Relaxed structures: PtBiSe

In PtBiSe, every Pt atom was replaced by Ni or Pd. Each began in the structure of PtBiSe, and the atoms and the lattice relaxed within its symmetry.

PtBiSe (P213), relaxed in PBEsol (VASP):
{"group": "P2_13", "cell": {"a": 6.447}, "sites": [["Bi", "4a", 0.1309, 0.6309, 0.8691], ["Pt", "4a", 0.0141, 0.0141, 0.0141], ["Se", "4a", 0.1206, 0.8794, 0.3794]]}

PtBiSe (P213), relaxed in LDA (GPAW):
{"group": "P2_13", "cell": {"a": 6.394}, "sites": [["Bi", "4a", 0.1309, 0.6309, 0.8691], ["Pt", "4a", 0.0133, 0.0133, 0.0133], ["Se", "4a", 0.1205, 0.8795, 0.3795]]}

PtBiSe (P213), relaxed in rSCAN (VASP):
{"group": "P2_13", "cell": {"a": 6.508}, "sites": [["Bi", "4a", 0.128, 0.628, 0.872], ["Pt", "4a", 0.0101, 0.0101, 0.0101], ["Se", "4a", 0.1206, 0.8794, 0.3794]]}

PtBiSe (P213), relaxed in AM05 (SIESTA):
{"group": "P2_13", "cell": {"a": 6.492}, "sites": [["Bi", "4a", 0.1298, 0.6298, 0.8702], ["Pt", "4a", 0.0132, 0.0132, 0.0132], ["Se", "4a", 0.1214, 0.8786, 0.3786]]}

NiBiSe (P213), relaxed in PBEsol (VASP):
{"group": "P2_13", "cell": {"a": 6.15}, "sites": [["Bi", "4a", 0.1379, 0.6379, 0.8621], ["Ni", "4a", 0.0211, 0.0211, 0.0211], ["Se", "4a", 0.1264, 0.8736, 0.3736]]}

NiBiSe (P213), relaxed in LDA (GPAW):
{"group": "P2_13", "cell": {"a": 6.086}, "sites": [["Bi", "4a", 0.1379, 0.6379, 0.8621], ["Ni", "4a", 0.0198, 0.0198, 0.0198], ["Se", "4a", 0.1269, 0.8731, 0.3731]]}

NiBiSe (P213), relaxed in AM05 (SIESTA):
{"group": "P2_13", "cell": {"a": 6.196}, "sites": [["Bi", "4a", 0.137, 0.637, 0.863], ["Ni", "4a", 0.0195, 0.0195, 0.0195], ["Se", "4a", 0.127, 0.873, 0.373]]}

PdBiSe (P213), relaxed in PBEsol (VASP):
{"group": "P2_13", "cell": {"a": 6.425}, "sites": [["Bi", "4a", 0.1312, 0.6312, 0.8688], ["Pd", "4a", 0.0149, 0.0149, 0.0149], ["Se", "4a", 0.1196, 0.8804, 0.3804]]}

PdBiSe (P213), relaxed in LDA (GPAW):
{"group": "P2_13", "cell": {"a": 6.369}, "sites": [["Bi", "4a", 0.1313, 0.6313, 0.8687], ["Pd", "4a", 0.014, 0.014, 0.014], ["Se", "4a", 0.1197, 0.8803, 0.3803]]}

PdBiSe (P213), relaxed in rSCAN (VASP):
{"group": "P2_13", "cell": {"a": 6.497}, "sites": [["Bi", "4a", 0.1282, 0.6282, 0.8718], ["Pd", "4a", 0.0107, 0.0107, 0.0107], ["Se", "4a", 0.1187, 0.8813, 0.3813]]}

PdBiSe (P213), relaxed in AM05 (SIESTA):
{"group": "P2_13", "cell": {"a": 6.476}, "sites": [["Bi", "4a", 0.1301, 0.6301, 0.8699], ["Pd", "4a", 0.014, 0.014, 0.014], ["Se", "4a", 0.1207, 0.8793, 0.3793]]}

NiBiSe (P213), held on the lattice of PtBiSe, relaxed in PBEsol (VASP):
{"group": "P2_13", "cell": {"a": 6.447}, "sites": [["Bi", "4a", 0.134, 0.634, 0.866], ["Ni", "4a", 0.019, 0.019, 0.019], ["Se", "4a", 0.1233, 0.8767, 0.3767]]}

NiBiSe (P213), held on the lattice of PtBiSe, relaxed in LDA (GPAW):
{"group": "P2_13", "cell": {"a": 6.394}, "sites": [["Bi", "4a", 0.134, 0.634, 0.866], ["Ni", "4a", 0.0175, 0.0175, 0.0175], ["Se", "4a", 0.1238, 0.8762, 0.3762]]}

NiBiSe (P213), held on the lattice of PtBiSe, relaxed in AM05 (SIESTA):
{"group": "P2_13", "cell": {"a": 6.492}, "sites": [["Bi", "4a", 0.1333, 0.6333, 0.8667], ["Ni", "4a", 0.0184, 0.0184, 0.0184], ["Se", "4a", 0.1243, 0.8757, 0.3757]]}
